Relaxed structures: MgCu2

In strained MgCu2, one Mg atom in 8 was replaced by Cd, In or Au. All runs used one cell of 24 atoms, in which the atoms and the lattice normal to the strained plane relaxed.

Cd substituting for Mg in MgCu2 (R-3m), under -1.5% of biaxial strain in the (111) plane, 1 in 8, relaxed in PBEsol (VASP):
{"group": "R3m", "cell": {"a": 9.67, "c": 12.179}, "sites": [["Cd", "3a", 0, 0, 0.5003], ["Cu", "3a", 0, 0, 0.1247], ["Cu", "9b", 0.0835, 0.167, 0.2905], ["Cu", "9b", 0.1664, 0.0832, 0.9586], ["Cu", "9b", 0.1676, 0.3351, 0.4584], ["Cu", "18c", 0.0003, 0.2512, 0.6255], ["Mg", "3a", 0, 0, 0.7474], ["Mg", "9b", 0.0003, 0.5001, 0.5007], ["Mg", "9b", 0.168, 0.336, 0.0833]]}

In substituting for Mg in MgCu2 (R-3m), under -1.5% of biaxial strain in the (111) plane, 1 in 8, relaxed in PBEsol (VASP):
{"group": "R3m", "cell": {"a": 9.67, "c": 12.163}, "sites": [["Cu", "3a", 0, 0, 0.1248], ["Cu", "9b", 0.0835, 0.167, 0.2907], ["Cu", "9b", 0.1664, 0.0832, 0.9585], ["Cu", "9b", 0.1673, 0.3345, 0.4584], ["Cu", "18c", 0.0002, 0.2509, 0.6254], ["In", "3a", 0, 0, 0.5006], ["Mg", "3a", 0, 0, 0.7504], ["Mg", "9b", 0.0001, 0.5001, 0.5008], ["Mg", "9b", 0.0012, 0.5006, 0.7488]]}

Au substituting for Mg in MgCu2 (R-3m), under -1.5% of biaxial strain in the (111) plane, 1 in 8, relaxed in PBEsol (VASP):
{"group": "R3m", "cell": {"a": 9.67, "c": 12.11}, "sites": [["Au", "3a", 0, 0, 0.5002], ["Cu", "3a", 0, 0, 0.1249], ["Cu", "9b", 0.0835, 0.167, 0.2907], ["Cu", "9b", 0.1665, 0.0832, 0.9588], ["Cu", "9b", 0.1675, 0.335, 0.4584], ["Cu", "18c", 0.0002, 0.251, 0.6253], ["Mg", "3a", 0, 0, 0.7414], ["Mg", "9b", 0.0004, 0.5002, 0.5004], ["Mg", "9b", 0.1722, 0.3444, 0.0857]]}
